Crystal record: VAlO3 (R-3)

The starting structure is Materials Project mp-1178549.

VASP relaxed the atoms and the lattice in PBE+U, with PBE PAW potentials (O, Al, V_pv), a 520 eV cutoff, Gaussian smearing of 0.05 eV, U = 3.25 eV on V d and 6×6×6 k-points along the computed cell's own vectors. r2SCAN was run once at that geometry, with no U, from the same starting spins. The spins are collinear and spin–orbit coupling is left out, so no moment has an orbital part. An atom's moment is the part within a sphere round it, so the atoms' moments needn't add up to the cell's. In a test, such moments on V to Ni lay typically 0.2 to 0.4 μB from measured ordered moments. In a test, a search of spin orders like the one below ended with antiparallel spins for three in four known antiferromagnets, and with parallel ones for seven in eight ferromagnets.

Computing times, on virtual CPUs of a shared server
Method | k-points | Work | Runs | Total CPU time
PBE+U (VASP) | 6×6×6 | 1 cell of 10 atoms, relaxed | 7 | 31 min
r2SCAN (VASP) | 6×6×6 | 1 cell of 10 atoms, fixed geometry | 1 | 7.8 min
A total includes any relaxation, mostly from another method's geometry, and further runs for band edges, spin states, other properties or references, whose cells and meshes can differ.

The PBE+U formation energy is against the pure elements, each relaxed by the same method but with no U on V. It includes the fitted corrections of Wang et al. (2021) that the Materials Project uses: −0.687 eV for each O and −1.700 eV for each V. In a test on known compounds, such values lay typically 0.05 eV per atom from measured enthalpies, and over 0.18 in one case of ten. It doesn't show whether the crystal is stable against other compounds.

The crystal is trigonal (R-3). Its 10-atom cell in JSON:
{"lattice_angstrom": [[2.4816, 1.4328, 4.5632], [-2.4816, 1.4328, 4.5632], [0.0, -2.8655, 4.5632]], "species": ["O", "O", "O", "O", "O", "O", "Al", "Al", "V", "V"], "fractional": [[0.5519, 0.2696, 0.942], [0.058, 0.4481, 0.7304], [0.7304, 0.058, 0.4481], [0.2696, 0.942, 0.5519], [0.942, 0.5519, 0.2696], [0.4481, 0.7304, 0.058], [0.3504, 0.3504, 0.3504], [0.6496, 0.6496, 0.6496], [0.1479, 0.1479, 0.1479], [0.8521, 0.8521, 0.8521]]}

Spin moments in μB, in the same order of atoms:
PBE+U: 0.00 0.00 0.00 0.00 0.00 0.00 0.00 0.00 1.86 −1.86
r2SCAN: 0.00 0.00 0.00 0.00 0.00 0.00 0.00 0.00 1.76 −1.76

Net spin moment of the 10-atom cell: PBE+U gives 0.00 μB, r2SCAN gives 0.00 μB
Formation energy: PBE+U gives −2.962 eV/atom
Volume: PBE+U gives 9.74 Å³ per atom

In PBE+U the state given has antiparallel spins that cancel, and a gap at the computed k-points. Its spins started with sizes of 3 μB on V. The crystal was first relaxed from a start with parallel spins, and two other patterns of signs were then tried at that geometry. The lower lay 26 meV per atom of V below the first state, so it was relaxed in its turn and is the one given. The first had parallel spins, with a net moment of 4.00 μB for this cell. An order that wasn't tried may lie lower. The relaxation kept the symmetry of the atoms and their starting spins. Any distortions of under 0.02 Å were then averaged out.